Relaxed structures: Sc4IrCo2

One point defect at a time was put into Sc4IrCo2: Ir-on-Sc antisite (11-fold site); Co vacancy; Co-on-Ir antisite. The perfect cell has 28 atoms. Its lattice was held, and the atoms relaxed.

A neutral Ir-on-Sc antisite (11-fold site) in Sc4IrCo2 (R-3m), 28-atom cell, relaxed in r2SCAN:
{"group": "R3m", "cell": {"a": 8.852, "c": 21.442}, "sites": [["Co", "3a", 0, 0, 0.2488], ["Co", "3a", 0, 0, 0.7539], ["Co", "9b", 0.0004, 0.5002, 0.2472], ["Co", "9b", 0.1779, 0.3559, 0.0852], ["Ir", "3a", 0, 0, 0.3704], ["Ir", "3a", 0, 0, 0.4989], ["Ir", "9b", 0.1675, 0.335, 0.8333], ["Sc", "3a", 0, 0, 0.1227], ["Sc", "3a", 0, 0, 0.6299], ["Sc", "3a", 0, 0, 0.884], ["Sc", "9b", 0.0007, 0.5003, 0.1185], ["Sc", "9b", 0.1697, 0.3393, 0.2117], ["Sc", "9b", 0.1706, 0.3413, 0.7046], ["Sc", "9b", 0.1783, 0.3567, 0.9633]]}

A neutral Ir-on-Sc antisite (11-fold site) in Sc4IrCo2 (R-3m), 28-atom cell, relaxed in PBEsol:
{"group": "R3m", "cell": {"a": 8.788, "c": 21.235}, "sites": [["Co", "3a", 0, 0, 0.2453], ["Co", "3a", 0, 0, 0.7544], ["Co", "9b", 0.001, 0.5005, 0.2467], ["Co", "9b", 0.1751, 0.3501, 0.0862], ["Ir", "3a", 0, 0, 0.3714], ["Ir", "3a", 0, 0, 0.4987], ["Ir", "9b", 0.1671, 0.3342, 0.8333], ["Sc", "3a", 0, 0, 0.1231], ["Sc", "3a", 0, 0, 0.6307], ["Sc", "3a", 0, 0, 0.8853], ["Sc", "9b", 0.0005, 0.5003, 0.1176], ["Sc", "9b", 0.1701, 0.3401, 0.2116], ["Sc", "9b", 0.1733, 0.3466, 0.7041], ["Sc", "9b", 0.1827, 0.3654, 0.9643]]}

A neutral Ir-on-Sc antisite (11-fold site) in Sc4IrCo2 (R-3m), 28-atom cell, relaxed in r2SCAN+rVV10:
{"group": "R3m", "cell": {"a": 8.819, "c": 21.386}, "sites": [["Co", "3a", 0, 0, 0.2482], ["Co", "3a", 0, 0, 0.754], ["Co", "9b", 0.0003, 0.5002, 0.247], ["Co", "9b", 0.1774, 0.3548, 0.0855], ["Ir", "3a", 0, 0, 0.3705], ["Ir", "3a", 0, 0, 0.4989], ["Ir", "9b", 0.1674, 0.3349, 0.8333], ["Sc", "3a", 0, 0, 0.1224], ["Sc", "3a", 0, 0, 0.6301], ["Sc", "3a", 0, 0, 0.8843], ["Sc", "9b", 0.0006, 0.5003, 0.1182], ["Sc", "9b", 0.1696, 0.3393, 0.212], ["Sc", "9b", 0.171, 0.3421, 0.7044], ["Sc", "9b", 0.1788, 0.3576, 0.9636]]}

A neutral Co vacancy in Sc4IrCo2 (R-3m), 28-atom cell, relaxed in r2SCAN:
{"group": "R3m", "cell": {"a": 8.852, "c": 21.442}, "sites": [["Co", "3a", 0, 0, 0.7512], ["Co", "9b", 0.167, 0.334, 0.0866], ["Co", "9b", 0.167, 0.334, 0.5799], ["Ir", "3a", 0, 0, 0.5005], ["Ir", "9b", 0.0001, 0.5001, 0.5006], ["Sc", "3a", 0, 0, 0.1172], ["Sc", "3a", 0, 0, 0.3748], ["Sc", "3a", 0, 0, 0.6259], ["Sc", "3a", 0, 0, 0.8714], ["Sc", "9b", 0.0043, 0.5022, 0.8797], ["Sc", "9b", 0.0049, 0.5025, 0.1209], ["Sc", "9b", 0.0104, 0.5052, 0.3738], ["Sc", "9b", 0.0421, 0.5211, 0.6294]]}

A neutral Co vacancy in Sc4IrCo2 (R-3m), 28-atom cell, relaxed in PBEsol:
{"group": "R3m", "cell": {"a": 8.788, "c": 21.235}, "sites": [["Co", "3a", 0, 0, 0.7511], ["Co", "9b", 0.167, 0.3339, 0.5798], ["Co", "9b", 0.167, 0.334, 0.0869], ["Ir", "3a", 0, 0, 0.5006], ["Ir", "9b", 0.1667, 0.3334, 0.8337], ["Sc", "3a", 0, 0, 0.1172], ["Sc", "3a", 0, 0, 0.3743], ["Sc", "3a", 0, 0, 0.6256], ["Sc", "3a", 0, 0, 0.8716], ["Sc", "9b", 0.005, 0.5025, 0.1209], ["Sc", "9b", 0.006, 0.503, 0.8801], ["Sc", "9b", 0.0109, 0.5055, 0.3736], ["Sc", "9b", 0.0399, 0.5199, 0.6294]]}

A neutral Co vacancy in Sc4IrCo2 (R-3m), 28-atom cell, relaxed in r2SCAN+rVV10:
{"group": "R3m", "cell": {"a": 8.819, "c": 21.386}, "sites": [["Co", "3a", 0, 0, 0.7514], ["Co", "9b", 0.1669, 0.3339, 0.5798], ["Co", "9b", 0.167, 0.3339, 0.0867], ["Ir", "3a", 0, 0, 0.5005], ["Ir", "9b", 0.0002, 0.5001, 0.5005], ["Sc", "3a", 0, 0, 0.1171], ["Sc", "3a", 0, 0, 0.3744], ["Sc", "3a", 0, 0, 0.6259], ["Sc", "3a", 0, 0, 0.8719], ["Sc", "9b", 0.0048, 0.5024, 0.1207], ["Sc", "9b", 0.0051, 0.5025, 0.88], ["Sc", "9b", 0.0106, 0.5053, 0.3736], ["Sc", "9b", 0.0411, 0.5205, 0.6295]]}

A neutral Co-on-Ir antisite in Sc4IrCo2 (R-3m), 28-atom cell, relaxed in r2SCAN:
{"group": "R-3m", "cell": {"a": 8.852, "c": 21.442}, "sites": [["Co", "3a", 0, 0, 0], ["Co", "6c", 0, 0, 0.2539], ["Co", "18h", 0.0012, 0.5006, 0.7465], ["Ir", "9e", 0, 0.5, 0], ["Sc", "6c", 0, 0, 0.1254], ["Sc", "6c", 0, 0, 0.3799], ["Sc", "18h", 0.003, 0.5015, 0.8725], ["Sc", "18h", 0.004, 0.502, 0.6217]]}

A neutral Co-on-Ir antisite in Sc4IrCo2 (R-3m), 28-atom cell, relaxed in PBEsol:
{"group": "R-3m", "cell": {"a": 8.788, "c": 21.235}, "sites": [["Co", "3a", 0, 0, 0], ["Co", "6c", 0, 0, 0.2539], ["Co", "18h", 0.0006, 0.5003, 0.7465], ["Ir", "9e", 0, 0.5, 0], ["Sc", "6c", 0, 0, 0.1253], ["Sc", "6c", 0, 0, 0.3799], ["Sc", "18h", 0.0033, 0.5017, 0.8724], ["Sc", "18h", 0.004, 0.502, 0.6216]]}

A neutral Co-on-Ir antisite in Sc4IrCo2 (R-3m), 28-atom cell, relaxed in r2SCAN+rVV10:
{"group": "R-3m", "cell": {"a": 8.819, "c": 21.386}, "sites": [["Co", "3a", 0, 0, 0], ["Co", "6c", 0, 0, 0.254], ["Co", "18h", 0.0011, 0.5005, 0.7464], ["Ir", "9e", 0, 0.5, 0], ["Sc", "6c", 0, 0, 0.1255], ["Sc", "6c", 0, 0, 0.3801], ["Sc", "18h", 0.003, 0.5015, 0.8723], ["Sc", "18h", 0.004, 0.502, 0.6215]]}
